CeOSe (F-43m)

This crystal was derived from CeOS (F-43m; itself made from CeO2 by substitution) by replacing S by Se.

Method
We optimised the atoms and lattice with plane-wave PBEsol in VASP, keeping the symmetry. We then ran the hybrid HSE06 (our DFT code) on the result. For comparison we relaxed it with the machine-learned potential SevenNet-0.

Computing times, on virtual CPUs of a shared Intel Xeon (Granite Rapids) server
Method | k-points | One run
PBEsol (VASP) | 8×8×8 | not given
HSE06 (our DFT code) | 5×5×5 | 52 s on 1 CPU
SevenNet-0 | n/a | under 1 s on 1 CPU
One run is the wall time to compute the 3-atom cell from scratch, at fixed geometry with those k-points, plus any analysis of its bands, orbitals and charges, which differs between methods.

A machine-learned potential finds that this structure, once disturbed, distorts and gains at least 684 meV per atom. The HSE06 k-mesh misses a band edge, which was reached by a step of 0.12 eV along the PBEsol bands. In PBEsol, the valence edge lies off the points of symmetry and was only roughly located, which at times puts the hole mass 10% or more off.

Structure
The crystal is cubic (F-43m). Its primitive cell in fractional coordinates:
a, b, c = 4.404, 4.404, 4.404 Å; α, β, γ = 60°, 60°, 60°
O 0.25 0.25 0.25
Se 0.75 0.75 0.75
Ce 0 0 0

Ce has 4 O at 2.70 and 4 Se at 2.70 Å.

Properties
Band gap (eV): PBEsol gives 1.01, HSE06 gives 1.97
Formation energy (eV/atom): PBEsol gives −1.855, SevenNet-0 gives −1.911
Volume per atom (Å³): PBEsol gives 20.14, SevenNet-0 gives 20.60
Harmonic-mean hole mass (m_e): PBEsol gives 1.19
Highest TO phonon at Γ (cm⁻¹): PBEsol gives 229, SevenNet-0 gives 211

In PBEsol the gap is indirect; the valence edge is mainly O p and Se p; the conduction edge is mainly Ce f.

Stability
At 0 K, PBEsol finds it unstable against strain.